Relaxed structures: Y3PdAg2

In Y3PdAg2, a fraction x of the Pd atoms was replaced by Ni. Every composition used one cell of 12 atoms with 2 of these sites, and the atoms and the lattice relaxed.

Y3PdAg2 (C2/m), relaxed in r2SCAN (our DFT code):
{"group": "C2/m", "cell": {"a": 8.771, "b": 5.056, "c": 6.216, "beta": 90.01}, "sites": [["Ag", "4i", 0.1668, 0.5, 0.846], ["Pd", "2c", 0, 0, 0.5], ["Y", "2a", 0, 0, 0], ["Y", "4i", 0.1666, 0.5, 0.3449]]}

Y3PdAg2 (C2/m), relaxed in PBEsol (our DFT code):
{"group": "C2/m", "cell": {"a": 8.67, "b": 5.004, "c": 6.142, "beta": 90.03}, "sites": [["Ag", "4i", 0.1668, 0.5, 0.1534], ["Pd", "2c", 0, 0, 0.5], ["Y", "2a", 0, 0, 0], ["Y", "4i", 0.1666, 0.5, 0.6547]]}

Y3PdAg2 (C2/m), relaxed in r2SCAN+rVV10 (our DFT code):
{"group": "C2/m", "cell": {"a": 8.729, "b": 5.031, "c": 6.186, "beta": 90.03}, "sites": [["Ag", "4i", 0.1668, 0.5, 0.8459], ["Pd", "2c", 0, 0, 0.5], ["Y", "2a", 0, 0, 0], ["Y", "4i", 0.1666, 0.5, 0.3448]]}

Y3PdAg2 (C2/m), relaxed in TM (VASP):
{"group": "C2/m", "cell": {"a": 8.721, "b": 5.03, "c": 6.177, "beta": 90.01}, "sites": [["Ag", "4i", 0.1668, 0.5, 0.1559], ["Pd", "2c", 0, 0, 0.5], ["Y", "2a", 0, 0, 0], ["Y", "4i", 0.1666, 0.5, 0.656]]}

Y3PdAg2 (C2/m), relaxed in HSE06 (our DFT code):
{"group": "C2/m", "cell": {"a": 8.808, "b": 5.075, "c": 6.246, "beta": 90.02}, "sites": [["Ag", "4i", 0.1669, 0.5, 0.155], ["Pd", "2c", 0, 0, 0.5], ["Y", "2a", 0, 0, 0], ["Y", "4i", 0.1665, 0.5, 0.6552]]}

Y6NiPdAg4 (C2/m), relaxed in PBEsol (our DFT code):
{"group": "C2/m", "cell": {"a": 14.962, "b": 4.976, "c": 8.618, "beta": 125.15}, "sites": [["Ag", "4i", 0.1721, 0, 0.8365], ["Ag", "4i", 0.1748, 0.5, 0.3436], ["Ni", "2a", 0, 0, 0], ["Pd", "2d", 0, 0.5, 0.5], ["Y", "4i", 0.0757, 0, 0.4046], ["Y", "4i", 0.0757, 0.5, 0.9134], ["Y", "4i", 0.2464, 0, 0.2443]]}

Y6NiPdAg4 (C2/m), relaxed in r2SCAN+rVV10 (our DFT code):
{"group": "C2/m", "cell": {"a": 15.065, "b": 5.003, "c": 8.677, "beta": 125.12}, "sites": [["Ag", "4i", 0.1716, 0, 0.5066], ["Ag", "4i", 0.1738, 0.5, 0.0055], ["Ni", "2a", 0, 0, 0], ["Pd", "2d", 0, 0.5, 0.5], ["Y", "4i", 0.076, 0.5, 0.2384], ["Y", "4i", 0.0761, 0, 0.7471], ["Y", "4i", 0.2466, 0, 0.2485]]}

Y6NiPdAg4 (C2/m), relaxed in TM (VASP):
{"group": "C2/m", "cell": {"a": 15.047, "b": 5.0, "c": 8.667, "beta": 125.15}, "sites": [["Ag", "4i", 0.1711, 0, 0.5071], ["Ag", "4i", 0.1741, 0.5, 0.005], ["Ni", "2a", 0, 0, 0], ["Pd", "2d", 0, 0.5, 0.5], ["Y", "4i", 0.0762, 0.5, 0.2385], ["Y", "4i", 0.0763, 0, 0.7475], ["Y", "4i", 0.2464, 0, 0.2487]]}

Y6NiPdAg4 (C2/m), relaxed in HSE06 (our DFT code):
{"group": "C2/m", "cell": {"a": 15.214, "b": 5.047, "c": 8.755, "beta": 125.12}, "sites": [["Ag", "4i", 0.1715, 0, 0.5062], ["Ag", "4i", 0.1735, 0.5, 0.0053], ["Ni", "2a", 0, 0, 0], ["Pd", "2d", 0, 0.5, 0.5], ["Y", "4i", 0.0761, 0.5, 0.2387], ["Y", "4i", 0.0762, 0, 0.7469], ["Y", "4i", 0.2467, 0, 0.2484]]}

Y3NiAg2 (C2/m), relaxed in r2SCAN (our DFT code):
{"group": "C2/m", "cell": {"a": 8.67, "b": 4.997, "c": 6.172, "beta": 90.04}, "sites": [["Ag", "4i", 0.1667, 0.5, 0.8441], ["Ni", "2c", 0, 0, 0.5], ["Y", "2a", 0, 0, 0], ["Y", "4i", 0.1666, 0.5, 0.3505]]}

Y3NiAg2 (C2/m), relaxed in PBEsol (our DFT code):
{"group": "C2/m", "cell": {"a": 8.572, "b": 4.945, "c": 6.095, "beta": 90.02}, "sites": [["Ag", "4i", 0.1667, 0.5, 0.8468], ["Ni", "2c", 0, 0, 0.5], ["Y", "2a", 0, 0, 0], ["Y", "4i", 0.1666, 0.5, 0.3514]]}

Y3NiAg2 (C2/m), relaxed in r2SCAN+rVV10 (our DFT code):
{"group": "C2/m", "cell": {"a": 8.628, "b": 4.974, "c": 6.142, "beta": 90.05}, "sites": [["Ag", "4i", 0.1667, 0.5, 0.8446], ["Ni", "2c", 0, 0, 0.5], ["Y", "2a", 0, 0, 0], ["Y", "4i", 0.1666, 0.5, 0.3506]]}
